Relaxed structures: ZnS

Biaxial strain was applied to ZnS in the (0001) plane. Positive strain is tensile. The atoms and the rest of the lattice relaxed, so that the only stress is the imposed one.

ZnS (P3m1), -2.4% biaxial strain in the (0001) plane, relaxed in PBE (VASP):
{"group": "P3m1", "cell": {"a": 3.758, "c": 51.062}, "sites": [["S", "1a", 0, 0, 0.0465], ["S", "1a", 0, 0, 0.234], ["S", "1a", 0, 0, 0.4215], ["S", "1a", 0, 0, 0.6089], ["S", "1a", 0, 0, 0.7963], ["S", "1b", "1/3", "2/3", 0.109], ["S", "1b", "1/3", "2/3", 0.2965], ["S", "1b", "1/3", "2/3", 0.484], ["S", "1b", "1/3", "2/3", 0.6714], ["S", "1b", "1/3", "2/3", 0.8588], ["S", "1b", "1/3", "2/3", 0.9839], ["S", "1c", "2/3", "1/3", 0.1715], ["S", "1c", "2/3", "1/3", 0.359], ["S", "1c", "2/3", "1/3", 0.5464], ["S", "1c", "2/3", "1/3", 0.7339], ["S", "1c", "2/3", "1/3", 0.9214], ["Zn", "1a", 0, 0, 0.0005], ["Zn", "1a", 0, 0, 0.188], ["Zn", "1a", 0, 0, 0.3755], ["Zn", "1a", 0, 0, 0.5629], ["Zn", "1a", 0, 0, 0.7503], ["Zn", "1b", "1/3", "2/3", 0.063], ["Zn", "1b", "1/3", "2/3", 0.2505], ["Zn", "1b", "1/3", "2/3", 0.438], ["Zn", "1b", "1/3", "2/3", 0.6254], ["Zn", "1b", "1/3", "2/3", 0.8128], ["Zn", "1b", "1/3", "2/3", 0.9379], ["Zn", "1c", "2/3", "1/3", 0.1255], ["Zn", "1c", "2/3", "1/3", 0.313], ["Zn", "1c", "2/3", "1/3", 0.5005], ["Zn", "1c", "2/3", "1/3", 0.6879], ["Zn", "1c", "2/3", "1/3", 0.8754]]}

ZnS (P3m1), -1.2% biaxial strain in the (0001) plane, relaxed in PBE (VASP):
{"group": "P3m1", "cell": {"a": 3.804, "c": 50.685}, "sites": [["S", "1a", 0, 0, 0.0467], ["S", "1a", 0, 0, 0.2342], ["S", "1a", 0, 0, 0.4217], ["S", "1a", 0, 0, 0.6092], ["S", "1a", 0, 0, 0.7965], ["S", "1b", "1/3", "2/3", 0.1092], ["S", "1b", "1/3", "2/3", 0.2967], ["S", "1b", "1/3", "2/3", 0.4842], ["S", "1b", "1/3", "2/3", 0.6716], ["S", "1b", "1/3", "2/3", 0.859], ["S", "1b", "1/3", "2/3", 0.9841], ["S", "1c", "2/3", "1/3", 0.1717], ["S", "1c", "2/3", "1/3", 0.3592], ["S", "1c", "2/3", "1/3", 0.5467], ["S", "1c", "2/3", "1/3", 0.7341], ["S", "1c", "2/3", "1/3", 0.9216], ["Zn", "1a", 0, 0, 0.0002], ["Zn", "1a", 0, 0, 0.1878], ["Zn", "1a", 0, 0, 0.3753], ["Zn", "1a", 0, 0, 0.5627], ["Zn", "1a", 0, 0, 0.7501], ["Zn", "1b", "1/3", "2/3", 0.0628], ["Zn", "1b", "1/3", "2/3", 0.2503], ["Zn", "1b", "1/3", "2/3", 0.4378], ["Zn", "1b", "1/3", "2/3", 0.6252], ["Zn", "1b", "1/3", "2/3", 0.8126], ["Zn", "1b", "1/3", "2/3", 0.9377], ["Zn", "1c", "2/3", "1/3", 0.1253], ["Zn", "1c", "2/3", "1/3", 0.3128], ["Zn", "1c", "2/3", "1/3", 0.5003], ["Zn", "1c", "2/3", "1/3", 0.6877], ["Zn", "1c", "2/3", "1/3", 0.8751]]}

ZnS (P3m1), +1.2% biaxial strain in the (0001) plane, relaxed in PBE (VASP):
{"group": "P3m1", "cell": {"a": 3.896, "c": 49.962}, "sites": [["S", "1a", 0, 0, 0.0472], ["S", "1a", 0, 0, 0.2346], ["S", "1a", 0, 0, 0.4221], ["S", "1a", 0, 0, 0.6096], ["S", "1a", 0, 0, 0.797], ["S", "1b", "1/3", "2/3", 0.1097], ["S", "1b", "1/3", "2/3", 0.2971], ["S", "1b", "1/3", "2/3", 0.4846], ["S", "1b", "1/3", "2/3", 0.672], ["S", "1b", "1/3", "2/3", 0.8594], ["S", "1b", "1/3", "2/3", 0.9845], ["S", "1c", "2/3", "1/3", 0.1721], ["S", "1c", "2/3", "1/3", 0.3596], ["S", "1c", "2/3", "1/3", 0.5471], ["S", "1c", "2/3", "1/3", 0.7345], ["S", "1c", "2/3", "1/3", 0.9221], ["Zn", "1a", 0, 0, 0.1873], ["Zn", "1a", 0, 0, 0.3748], ["Zn", "1a", 0, 0, 0.5623], ["Zn", "1a", 0, 0, 0.7498], ["Zn", "1a", 0, 0, 0.9999], ["Zn", "1b", "1/3", "2/3", 0.0624], ["Zn", "1b", "1/3", "2/3", 0.2498], ["Zn", "1b", "1/3", "2/3", 0.4373], ["Zn", "1b", "1/3", "2/3", 0.6248], ["Zn", "1b", "1/3", "2/3", 0.8122], ["Zn", "1b", "1/3", "2/3", 0.9373], ["Zn", "1c", "2/3", "1/3", 0.1249], ["Zn", "1c", "2/3", "1/3", 0.3123], ["Zn", "1c", "2/3", "1/3", 0.4998], ["Zn", "1c", "2/3", "1/3", 0.6873], ["Zn", "1c", "2/3", "1/3", 0.8747]]}

ZnS (P3m1), +2.4% biaxial strain in the (0001) plane, relaxed in PBE (VASP):
{"group": "P3m1", "cell": {"a": 3.943, "c": 49.625}, "sites": [["S", "1a", 0, 0, 0.0474], ["S", "1a", 0, 0, 0.2348], ["S", "1a", 0, 0, 0.4222], ["S", "1a", 0, 0, 0.6097], ["S", "1a", 0, 0, 0.7972], ["S", "1b", "1/3", "2/3", 0.1098], ["S", "1b", "1/3", "2/3", 0.2973], ["S", "1b", "1/3", "2/3", 0.4847], ["S", "1b", "1/3", "2/3", 0.6722], ["S", "1b", "1/3", "2/3", 0.8596], ["S", "1b", "1/3", "2/3", 0.9847], ["S", "1c", "2/3", "1/3", 0.1723], ["S", "1c", "2/3", "1/3", 0.3597], ["S", "1c", "2/3", "1/3", 0.5472], ["S", "1c", "2/3", "1/3", 0.7347], ["S", "1c", "2/3", "1/3", 0.9223], ["Zn", "1a", 0, 0, 0.1872], ["Zn", "1a", 0, 0, 0.3746], ["Zn", "1a", 0, 0, 0.5621], ["Zn", "1a", 0, 0, 0.7496], ["Zn", "1a", 0, 0, 0.9998], ["Zn", "1b", "1/3", "2/3", 0.0623], ["Zn", "1b", "1/3", "2/3", 0.2497], ["Zn", "1b", "1/3", "2/3", 0.4371], ["Zn", "1b", "1/3", "2/3", 0.6246], ["Zn", "1b", "1/3", "2/3", 0.812], ["Zn", "1b", "1/3", "2/3", 0.9371], ["Zn", "1c", "2/3", "1/3", 0.1247], ["Zn", "1c", "2/3", "1/3", 0.3121], ["Zn", "1c", "2/3", "1/3", 0.4996], ["Zn", "1c", "2/3", "1/3", 0.6871], ["Zn", "1c", "2/3", "1/3", 0.8746]]}

ZnS (P3m1), +2.4% biaxial strain in the (0001) plane, other dimensions held, relaxed in PBE (VASP):
{"group": "P3m1", "cell": {"a": 3.943, "c": 50.321}, "sites": [["S", "1a", 0, 0, 0.0472], ["S", "1a", 0, 0, 0.2346], ["S", "1a", 0, 0, 0.4221], ["S", "1a", 0, 0, 0.6096], ["S", "1a", 0, 0, 0.797], ["S", "1b", "1/3", "2/3", 0.1097], ["S", "1b", "1/3", "2/3", 0.2971], ["S", "1b", "1/3", "2/3", 0.4846], ["S", "1b", "1/3", "2/3", 0.672], ["S", "1b", "1/3", "2/3", 0.8595], ["S", "1b", "1/3", "2/3", 0.9846], ["S", "1c", "2/3", "1/3", 0.1721], ["S", "1c", "2/3", "1/3", 0.3596], ["S", "1c", "2/3", "1/3", 0.5471], ["S", "1c", "2/3", "1/3", 0.7345], ["S", "1c", "2/3", "1/3", 0.9221], ["Zn", "1a", 0, 0, 0.1873], ["Zn", "1a", 0, 0, 0.3748], ["Zn", "1a", 0, 0, 0.5623], ["Zn", "1a", 0, 0, 0.7497], ["Zn", "1a", 0, 0, 0.9999], ["Zn", "1b", "1/3", "2/3", 0.0624], ["Zn", "1b", "1/3", "2/3", 0.2498], ["Zn", "1b", "1/3", "2/3", 0.4373], ["Zn", "1b", "1/3", "2/3", 0.6248], ["Zn", "1b", "1/3", "2/3", 0.8122], ["Zn", "1b", "1/3", "2/3", 0.9373], ["Zn", "1c", "2/3", "1/3", 0.1248], ["Zn", "1c", "2/3", "1/3", 0.3123], ["Zn", "1c", "2/3", "1/3", 0.4998], ["Zn", "1c", "2/3", "1/3", 0.6872], ["Zn", "1c", "2/3", "1/3", 0.8747]]}
